Relaxed structures: La2Pt3AgSn4

One point defect at a time was put into La2Pt3AgSn4: Sn vacancy (site 1 of 3); La vacancy; Pt vacancy (5-fold site). The perfect cell has 30 atoms. Its lattice was held, and the atoms relaxed.

A neutral Sn vacancy (site 1 of 3) in La2Pt3AgSn4 (P-4m2), 30-atom cell, relaxed in r2SCAN:
{"group": "C222", "cell": {"a": 6.536, "b": 19.607, "c": 10.795}, "sites": [["Ag", "2b", 0, 0.5, 0], ["Ag", "4g", 0, 0.1676, 0], ["La", "4k", 0.25, 0.25, 0.7508], ["La", "8l", 0.2469, 0.4197, 0.2539], ["Pt", "2a", 0, 0, 0], ["Pt", "4g", 0, 0.3315, 0], ["Pt", "4k", 0.25, 0.25, 0.378], ["Pt", "8l", 0.2457, 0.0827, 0.6278], ["Sn", "2d", 0, 0, 0.5], ["Sn", "4h", 0, 0.1677, 0.5], ["Sn", "4h", 0, 0.3392, 0.5], ["Sn", "4k", 0.25, 0.25, 0.1362], ["Sn", "8l", 0.2489, 0.4163, 0.8687]]}

A neutral Sn vacancy (site 1 of 3) in La2Pt3AgSn4 (P-4m2), 30-atom cell, relaxed in PBEsol:
{"group": "C222", "cell": {"a": 6.486, "b": 19.458, "c": 10.709}, "sites": [["Ag", "2b", 0, 0.5, 0], ["Ag", "4g", 0, 0.1679, 0], ["La", "4k", 0.25, 0.25, 0.7499], ["La", "8l", 0.2469, 0.4198, 0.2538], ["Pt", "2a", 0, 0, 0], ["Pt", "4g", 0, 0.3314, 0], ["Pt", "4k", 0.25, 0.25, 0.3784], ["Pt", "8l", 0.2495, 0.4189, 0.6275], ["Sn", "2d", 0, 0, 0.5], ["Sn", "4h", 0, 0.1663, 0.5], ["Sn", "4h", 0, 0.3388, 0.5], ["Sn", "4k", 0.25, 0.25, 0.1366], ["Sn", "8l", 0.2491, 0.4161, 0.8688]]}

A neutral La vacancy in La2Pt3AgSn4 (P-4m2), 30-atom cell, relaxed in r2SCAN:
29
Lattice="4.6215 4.6215 0 -9.2431 4.6215 0 0 0 10.7955" pbc="T T T"
Ag -2.311 6.932 0.034
Pt -4.622 4.622 0.076
Sn -2.23 4.571 1.428
Sn -7.014 4.672 1.428
Sn 2.311 4.622 1.483
La -4.643 2.346 2.686
La -4.6 6.897 2.686
Pt -6.878 4.552 4.051
Pt 2.311 4.622 4.077
Pt -2.365 4.691 4.051
Sn 0.016 0.04 5.339
Sn -2.261 2.336 5.326
Sn 2.261 2.286 5.326
Sn -0.016 4.582 5.339
Sn -4.622 4.622 5.46
Sn -2.311 6.932 5.475
Pt 0.052 6.894 6.731
Pt -4.673 6.971 6.731
Pt 0 2.311 6.808
La -2.253 4.589 8.135
La 2.311 4.622 8.071
La -6.99 4.654 8.135
Sn -4.657 2.391 9.34
Sn -4.586 6.852 9.34
Sn 0 2.311 9.451
Pt 0.056 4.729 10.742
Pt -4.677 9.136 10.742
Ag -2.361 2.259 10.785
Ag 2.361 2.362 10.785

A neutral La vacancy in La2Pt3AgSn4 (P-4m2), 30-atom cell, relaxed in PBEsol:
29
Lattice="4.5864 4.5864 0 -9.1728 4.5864 0 0 0 10.7092" pbc="T T T"
Ag -2.293 6.88 0.049
Pt -4.586 4.586 0.099
Sn -2.2 4.525 1.411
Sn -6.973 4.647 1.411
Sn 2.293 4.586 1.461
La -4.613 2.337 2.673
La -4.56 6.836 2.673
Pt -6.825 4.517 4.01
Pt 2.293 4.586 4.033
Pt -2.348 4.656 4.01
Sn 0.014 0.042 5.298
Sn -2.242 2.317 5.286
Sn 2.242 2.27 5.286
Sn -0.014 4.544 5.298
Sn -4.586 4.586 5.424
Sn -2.293 6.88 5.437
Pt 0.056 6.836 6.679
Pt -4.642 6.923 6.679
Pt 0 2.293 6.779
La 2.293 4.586 8.008
La -2.221 4.547 8.064
La -6.952 4.626 8.064
Sn -4.645 2.399 9.256
Sn -4.528 6.774 9.256
Sn 0 2.293 9.405
Pt 0.056 4.712 10.643
Pt -4.642 9.047 10.643
Ag -2.373 2.241 10.684
Ag -6.8 6.932 10.684

A neutral Pt vacancy (5-fold site) in La2Pt3AgSn4 (P-4m2), 30-atom cell, relaxed in r2SCAN:
29
Lattice="4.6215 4.6215 0 -9.2431 4.6215 0 0 0 10.7955" pbc="T T T"
Ag -2.311 6.932 0.017
Pt -4.622 4.622 0.052
Sn -6.953 4.629 1.438
Sn -2.29 4.614 1.438
Sn 2.311 4.622 1.392
La -4.62 2.323 2.656
La 0 2.311 2.667
La -4.623 6.92 2.656
Pt 2.311 4.622 4.042
Pt -2.276 4.574 4.068
Pt -6.967 4.669 4.068
Sn -4.622 4.622 5.388
Sn -2.311 6.932 5.373
Sn -0.011 0.073 5.497
Sn -2.234 2.296 5.51
Sn 2.234 2.325 5.51
Sn 0.011 4.549 5.497
Pt -4.624 6.938 6.772
Pt 0.002 6.927 6.772
La 2.311 4.622 8.148
La -6.878 4.554 8.163
La -2.365 4.689 8.163
Sn 0 2.311 8.909
Sn -4.572 2.289 9.435
Sn -4.671 6.954 9.435
Pt -0.003 0.128 10.724
Ag -2.095 2.321 10.728
Ag 2.095 2.3 10.728
Pt 0.003 4.494 10.724

A neutral Pt vacancy (5-fold site) in La2Pt3AgSn4 (P-4m2), 30-atom cell, relaxed in PBEsol:
29
Lattice="4.5864 4.5864 0 -9.1728 4.5864 0 0 0 10.7092" pbc="T T T"
Ag -2.293 6.88 0.018
Pt -4.586 4.586 0.061
Sn -6.909 4.6 1.42
Sn -2.263 4.573 1.42
Sn 2.293 4.586 1.368
La -4.582 2.306 2.638
La -4.591 6.867 2.638
La 0 2.293 2.665
Pt -2.247 4.531 4.032
Pt -6.925 4.642 4.032
Pt 2.293 4.586 4.008
Sn -4.586 4.586 5.342
Sn -2.293 6.88 5.33
Sn -0.014 0.081 5.483
Sn -2.207 2.277 5.494
Sn 2.207 2.309 5.494
Sn 0.014 4.505 5.483
Pt -4.587 2.293 6.742
Pt -4.585 6.88 6.742
La -6.812 4.503 8.101
La 2.293 4.586 8.088
La -2.361 4.67 8.101
Sn 0 2.293 8.718
Sn -4.514 2.259 9.385
Sn -4.658 6.914 9.385
Pt -0.004 0.162 10.608
Ag -2.03 2.304 10.619
Ag 2.03 2.283 10.619
Pt 0.004 4.425 10.608
